Computed properties of CaLa2PtAl3Ge2 (Amm2)

The starting structure is a calculated one from the Open Quantum Materials Database.

Structure relaxed by r2SCAN in our DFT code. Relaxed separately: PBEsol (our DFT code).

Computing times, on virtual CPUs of a shared AMD EPYC server
Method | k-points | One run
r2SCAN (our DFT code) | 8×5×5 | 94 s on 1 CPU
PBEsol (our DFT code) | 8×5×5 | 62 s on 1 CPU
MS-PBEl (VASP) | 8×5×5 | not given
r2SCAN+SOC (our DFT code) | 8×5×5 | 2.5 min on 16 CPUs
HSE06 (our DFT code) | 8×5×5 | 87 s on 6 CPUs
One run is the wall time to compute the 9-atom cell from scratch, at fixed geometry with those k-points, plus any analysis of its bands, orbitals and charges, which differs between methods.

The resistivity is only the part that phonons cause in a perfect, ordered crystal, by the Boltzmann equation with harmonic phonons and no thermal expansion. In tests, half of 74 compounds measured 1.1 to 2 times r2SCAN's value, or 1.2 to 2.1 times PBEsol's, in part from their defects. A quarter measured more, carbides often several times as much, and a few about a third less than was computed. Spin-orbit coupling is left out, and can matter with Pt: in tests with Ta, W, Re, Ir and Pt, leaving it out put the resistivity 4 to 36% low. With a mean free path under about 3 nm a real metal's resistivity begins to saturate. That is left out, and may be why PBEsol puts titanium's and vanadium's about 25% high. Vanadium's is 60% high in r2SCAN, which makes its coupling too strong. The mean over directions is the inverse of the mean conductivity, and is near a polycrystal's value.

Method | Formation energy (eV/atom) | Volume per atom (Å³) | Resistivity from phonons at 300 K (mean over directions), in μΩ cm | Bulk modulus (GPa)
r2SCAN | −0.874 | 21.95 | 130 | n/a
PBEsol | −0.822 | 21.28 | 95 | 79

It has no band gap in r2SCAN. It has none in HSE06 either. PBEsol in the program GPAW has no result, as it didn't converge within the allowed steps.

At 0 K, r2SCAN finds no imaginary vibration in a supercell of 108 atoms.

The crystal is orthorhombic (Amm2). Its primitive cell in extended XYZ format, in Å:
9
Lattice="4.3614 0 0 0 6.2333 3.6339 0 -6.2333 3.6339" pbc="T T T"
Al 2.181 0 2.631
Al 2.181 1.383 5.069
Al 2.181 -1.383 5.069
Ca 0 0 7.267
Ge 2.181 -4.207 4.266
Ge 2.181 4.207 4.266
La 0 2.609 2.746
La 0 -2.609 2.746
Pt 0 0 4.306